Relaxed structures: ZnS

Biaxial strain was applied to ZnS in the (11-20) plane. Positive strain is tensile. The atoms and the rest of the lattice relaxed, so that the only stress is the imposed one.

ZnS (P63mc), -0.5% biaxial strain in the (11-20) plane, relaxed in HSE06 (VASP) (doubtful: the reference from which the result counts may be unsound):
{"group": "Cmc2_1", "cell": {"a": 3.851, "b": 6.61, "c": 12.486}, "sites": [["S", "4a", 0, 0.0004, 0.3125], ["S", "4a", 0, 0.3354, 0.5621], ["Zn", "4a", 0, 0.0009, 0.5002], ["Zn", "4a", 0, 0.3341, 0.7502]]}

ZnS (P63mc), -0.5% biaxial strain in the (11-20) plane, relaxed in PBEsol (VASP):
{"group": "Cmc2_1", "cell": {"a": 3.803, "b": 6.526, "c": 12.335}, "sites": [["S", "4a", 0, 0.0005, 0.3126], ["S", "4a", 0, 0.3355, 0.5622], ["Zn", "4a", 0, 0.0009, 0.5001], ["Zn", "4a", 0, 0.3341, 0.7502]]}

ZnS (P63mc), -0.5% biaxial strain in the (11-20) plane, relaxed in r2SCAN (VASP):
{"group": "Cmc2_1", "cell": {"a": 3.824, "b": 6.562, "c": 12.398}, "sites": [["S", "4a", 0, 0.0007, 0.8125], ["S", "4a", 0, 0.3347, 0.5622], ["Zn", "4a", 0, 0.0001, 0.0001], ["Zn", "4a", 0, 0.3354, 0.7502]]}

ZnS (P63mc), +0.5% biaxial strain in the (11-20) plane, relaxed in HSE06 (VASP) (doubtful: the reference from which the result counts may be unsound):
{"group": "Cmc2_1", "cell": {"a": 3.822, "b": 6.677, "c": 12.611}, "sites": [["S", "4a", 0, 0.0003, 0.3128], ["S", "4a", 0, 0.3315, 0.0625], ["Zn", "4a", 0, 0.0007, 0.4999], ["Zn", "4a", 0, 0.3326, 0.2498]]}

ZnS (P63mc), +0.5% biaxial strain in the (11-20) plane, relaxed in PBEsol (VASP):
{"group": "Cmc2_1", "cell": {"a": 3.771, "b": 6.591, "c": 12.459}, "sites": [["S", "4a", 0, 0.0005, 0.313], ["S", "4a", 0, 0.331, 0.0626], ["Zn", "4a", 0, 0.0011, 0.4996], ["Zn", "4a", 0, 0.3326, 0.2497]]}

ZnS (P63mc), +0.5% biaxial strain in the (11-20) plane, relaxed in r2SCAN (VASP):
{"group": "Cmc2_1", "cell": {"a": 3.792, "b": 6.628, "c": 12.523}, "sites": [["S", "4a", 0, 0.0003, 0.813], ["S", "4a", 0, 0.3317, 0.0627], ["Zn", "4a", 0, 0.0004, 0.4996], ["Zn", "4a", 0, 0.3318, 0.2497]]}

ZnS (P63mc), +1% biaxial strain in the (11-20) plane, relaxed in HSE06 (VASP) (doubtful: the reference from which the result counts may be unsound):
{"group": "Cmc2_1", "cell": {"a": 3.808, "b": 6.71, "c": 12.674}, "sites": [["S", "4a", 0, 0.0005, 0.313], ["S", "4a", 0, 0.3297, 0.0627], ["Zn", "4a", 0, 0.0014, 0.4997], ["Zn", "4a", 0, 0.3317, 0.2497]]}

ZnS (P63mc), +1% biaxial strain in the (11-20) plane, relaxed in PBEsol (VASP):
{"group": "Cmc2_1", "cell": {"a": 3.756, "b": 6.624, "c": 12.521}, "sites": [["S", "4a", 0, 0.0008, 0.3132], ["S", "4a", 0, 0.3291, 0.0628], ["Zn", "4a", 0, 0.0019, 0.4994], ["Zn", "4a", 0, 0.3318, 0.2495]]}

ZnS (P63mc), +1% biaxial strain in the (11-20) plane, relaxed in r2SCAN (VASP):
{"group": "Cmc2_1", "cell": {"a": 3.778, "b": 6.661, "c": 12.585}, "sites": [["S", "4a", 0, 0.0007, 0.3131], ["S", "4a", 0, 0.3294, 0.0628], ["Zn", "4a", 0, 0.0016, 0.4995], ["Zn", "4a", 0, 0.3317, 0.2496]]}

ZnS (P63mc), +1% biaxial strain in the (11-20) plane, other dimensions held, relaxed in HSE06 (VASP) (doubtful: the reference from which the result counts may be unsound):
{"group": "Cmc2_1", "cell": {"a": 3.836, "b": 6.71, "c": 12.674}, "sites": [["S", "4a", 0, 0.0003, 0.3128], ["S", "4a", 0, 0.3313, 0.0625], ["Zn", "4a", 0, 0.0008, 0.4999], ["Zn", "4a", 0, 0.3324, 0.2498]]}

ZnS (P63mc), +1% biaxial strain in the (11-20) plane, other dimensions held, relaxed in PBEsol (VASP):
{"group": "Cmc2_1", "cell": {"a": 3.787, "b": 6.624, "c": 12.521}, "sites": [["S", "4a", 0, 0.0004, 0.313], ["S", "4a", 0, 0.3312, 0.0626], ["Zn", "4a", 0, 0.0009, 0.4997], ["Zn", "4a", 0, 0.3325, 0.2497]]}

ZnS (P63mc), +1% biaxial strain in the (11-20) plane, other dimensions held, relaxed in r2SCAN (VASP):
{"group": "Cmc2_1", "cell": {"a": 3.808, "b": 6.661, "c": 12.585}, "sites": [["S", "4a", 0, 0.0006, 0.313], ["S", "4a", 0, 0.3317, 0.0626], ["Zn", "4a", 0, 0.0004, 0.4997], ["Zn", "4a", 0, 0.3328, 0.2497]]}
